Relaxed structures: Ge3Si2

In Ge3Si2, every Ge atom was replaced by C or Sn. Each began in the structure of Ge3Si2, and the atoms and the lattice relaxed within its symmetry.

C3Si2 (R3m), unstable to distortion according to a learned potential, relaxed in PBE (VASP):
{"group": "R3m", "cell": {"a": 2.792, "c": 43.703}, "sites": [["C", "3a", 0, 0, 0.1946], ["C", "3a", 0, 0, 0.2296], ["C", "3a", 0, 0, 0.421], ["C", "3a", 0, 0, 0.5744], ["C", "3a", 0, 0, 0.8142], ["C", "3a", 0, 0, 0.8491], ["Si", "3a", 0, 0, 0.0148], ["Si", "3a", 0, 0, 0.07], ["Si", "3a", 0, 0, 0.4629], ["Si", "3a", 0, 0, 0.6194]]}

Sn3Si2 (R3m), relaxed in PBE (VASP):
{"group": "R3m", "cell": {"a": 4.355, "c": 54.022}, "sites": [["Si", "3a", 0, 0, 0.0025], ["Si", "3a", 0, 0, 0.0464], ["Si", "3a", 0, 0, 0.4442], ["Si", "3a", 0, 0, 0.6577], ["Sn", "3a", 0, 0, 0.2014], ["Sn", "3a", 0, 0, 0.2539], ["Sn", "3a", 0, 0, 0.3954], ["Sn", "3a", 0, 0, 0.6091], ["Sn", "3a", 0, 0, 0.7932], ["Sn", "3a", 0, 0, 0.8462]]}
